Orthorhombic LiTlSSe from first principles

The starting structure is a calculated one from the Open Quantum Materials Database.

Our DFT code relaxed the cell in r2SCAN, with our DFT code's soft PAW datasets, plane waves to 500 eV, Gaussian smearing of 0.02 eV. That geometry also served for G0W0@HSE06 (VASP). A copy was also relaxed with PBEsol (our DFT code).

Computing times, on virtual CPUs of a shared Intel Xeon server
Method | k-points | One run
r2SCAN (our DFT code) | 6×6×6 | 2.6 min on 2 CPUs
PBEsol (our DFT code) | 6×6×6 | 2.9 min on 1 CPU
TASK (GPAW) | 6×6×6 | not given
r2SCAN+D3(BJ)-ATM+SOC (our DFT code) | 6×6×6 | 4.7 min on 2 CPUs
HSE06 (our DFT code) | 3×3×3 | 2 min on 1 CPU
HISS+SOC (our DFT code) | 3×3×3 | 9.7 min on 2 CPUs
G0W0@HSE06 (VASP) | 3×3×3 | not given
evGW@r2SCAN (VASP) | 3×3×3 | not given
One run is the wall time to compute the 8-atom cell from scratch, at fixed geometry with those k-points, plus any analysis of its bands, orbitals and charges, which differs between methods.

The G0W0@HSE06 gap is rough, as its basis and k-mesh aren't fully converged. Spin-orbit coupling is left out of the properties listed below, though the crystal holds Tl. The formation energy's elemental references include the S8 molecule.

The crystal is orthorhombic (I212121). Its primitive cell in JSON:
{"lattice_angstrom": [[-2.8994, 2.9768, 5.8985], [2.8994, -2.9768, 5.8985], [2.8994, 2.9768, -5.8985]], "species": ["Li", "Li", "S", "S", "Se", "Se", "Tl", "Tl"], "fractional": [[0.8604, 0.1104, 0.75], [0.6396, 0.3896, 0.25], [0.9943, 0.25, 0.2443], [0.5057, 0.75, 0.2557], [0.75, 0.4691, 0.7191], [0.25, 0.0309, 0.7809], [0.3751, 0.6251, 0.75], [0.1249, 0.8749, 0.25]]}

At 0 K, r2SCAN finds no imaginary vibration at the zone centre.

Band gap (eV): r2SCAN gives 1.35, G0W0@HSE06 gives 2.31, PBEsol gives 1.01
Formation energy (eV/atom): r2SCAN gives −0.760, PBEsol gives −0.619
Volume per atom (Å³): r2SCAN gives 25.46, PBEsol gives 24.88
Mean static permittivity: r2SCAN gives 11.8

In r2SCAN the gap is direct; the valence edge is mainly Se p and S p. evGW@r2SCAN tends to overestimate gaps. The self-consistent evGW@r2SCAN in the program VASP gives a band gap of 2.32 eV. Local-orbital BLYP in the program SIESTA disagrees on the volume per atom, giving 28.37 Å³.